Crystal record: Cs4BaNi3F12 (R-3m)

The starting structure is that of Cs4CaMg3F12 (R-3m), with Mg replaced by Ni, and Ca replaced by Ba.

VASP relaxed the atoms and the lattice in PBE+U, with PBE PAW potentials (F, Ni_pv, Cs_sv, Ba_sv_GW), a 520 eV cutoff, Gaussian smearing of 0.05 eV, U = 6.2 eV on Ni d and 4×4×4 k-points along the computed cell's own vectors. r2SCAN was run once at that geometry, with no U, from the same starting spins. The spins are collinear and spin–orbit coupling is left out, so no moment has an orbital part. An atom's moment is the part within a sphere round it, so the atoms' moments needn't add up to the cell's. In a test, such moments on V to Ni lay typically 0.2 to 0.4 μB from measured ordered moments. In a test, a search of spin orders like the one below ended with antiparallel spins for three in four known antiferromagnets, and with parallel ones for seven in eight ferromagnets.

Computing times, on virtual CPUs of a shared Intel Xeon server
Method | k-points | Work | Runs | Total CPU time
PBE+U (VASP) | 4×4×4 | 1 cell of 20 atoms, relaxed | 5 | 3.7 h
r2SCAN (VASP) | 4×4×4 | 1 cell of 20 atoms, fixed geometry | 1 | 2 h
A total includes any relaxation, mostly from another method's geometry, and further runs for band edges, spin states, other properties or references, whose cells and meshes can differ.

The PBE+U formation energy is against the pure elements, each relaxed by the same method but with no U on Ni. It includes the fitted corrections of Wang et al. (2021) that the Materials Project uses: −0.462 eV for each F and −2.541 eV for each Ni. In a test on known compounds, such values lay typically 0.05 eV per atom from measured enthalpies, and over 0.18 in one case of ten. It doesn't show whether the crystal is stable against other compounds.

The crystal is trigonal, R-3m (No. 166, hexagonal axes), with a = 6.447 Å, c = 31.999 Å. These and the sites are of the conventional cell, and the computed one has 20 atoms.

Element | Site | Position | Spin moment in PBE+U (μB) | Spin moment in r2SCAN (μB)
F | 18h | 0.1819, 0.3638, 0.0481 | 0.02 | 0.04
F | 18h | 0.0541, 0.5270, 0.1256 | 0.05 | 0.07
Ni | 3b | 0, 0, 1/2 | 1.82 | 1.74
Ni | 6c | 0, 0, 0.4148 | 1.84 | 1.76
Cs | 6c | 0, 0, 0.1324 | 0.00 | 0.00
Cs | 6c | 0, 0, 0.2772 | 0.00 | 0.00
Ba | 3a | 0, 0, 0 | 0.01 | 0.01

Property | Method and value
Net spin moment of the 20-atom cell | PBE+U gives 6.00 μB, r2SCAN gives 6.00 μB
Formation energy | PBE+U gives −2.904 eV/atom
Volume | PBE+U gives 19.20 Å³ per atom

In PBE+U the state given has parallel spins, and a gap at the computed k-points. Its spins started with sizes of 3 μB on Ni. The crystal was first relaxed from a start with parallel spins, and two other patterns of signs were then tried at that geometry. The first state is the one given. The nearest other had antiparallel spins that don't cancel, with a net moment of 2.00 μB for this cell, and lay within 1 meV per atom of Ni of it, above or below. So small a difference leaves the true order open. The relaxation kept the symmetry of the atoms and their starting spins. Any distortions of under 0.02 Å were then averaged out.